Orthorhombic Pt8Au from first principles

The starting structure is a calculated one from the Alexandria database (agm005548344).

Structure relaxed by r2SCAN in the program VASP. Relaxed separately: PBEsol (Quantum ESPRESSO) and the machine-learned potential PET-OMAD-S.

Computing times, on virtual CPUs of a shared AMD EPYC server
Method | k-points | One run
r2SCAN (VASP) | 11×11×11 | not given
r2SCAN (GPAW) | 11×11×11 | 29 min on 8 CPUs
PBEsol (Quantum ESPRESSO) | 11×11×11 | not given
PET-OMAD-S | n/a | under 1 s on 1 CPU
One run is the wall time to compute the 9-atom cell from scratch, at fixed geometry with those k-points, plus any analysis of its bands, orbitals and charges, which differs between methods.

The density of states is a broadened average over interpolated bands, and can be 20% or more from the value at the Fermi level itself.

The crystal is orthorhombic (Immm). Its primitive cell in extended XYZ format, in Å:
9
Lattice="2.7911 0 0 -1.3955 4.2189 5.9403 1.3955 -4.2189 5.9403" pbc="T T T"
Pt 1.396 -1.405 5.94
Pt 1.396 1.405 5.94
Pt 0 0 3.965
Pt 0 0 7.916
Pt 1.396 -1.411 9.882
Pt 1.396 1.411 1.998
Pt 1.396 1.411 9.882
Pt 1.396 -1.411 1.998
Au 0 0 0

Method | Formation energy (eV/atom) | Volume per atom (Å³) | Bulk modulus (GPa) | Density of states within 0.4 eV of E_F (states/eV per atom)
r2SCAN | 0.024 | 15.54 | n/a | 1.38
PBEsol | 0.024 | 15.17 | n/a | 1.41
PET-OMAD-S | 0.027 | 15.20 | 248 | n/a

It has no band gap in r2SCAN, and the states at the Fermi level are mainly Pt d.

At 0 K, PET-OMAD-S finds no imaginary vibration in a supercell of 36 atoms. In r2SCAN it is unstable against its elements.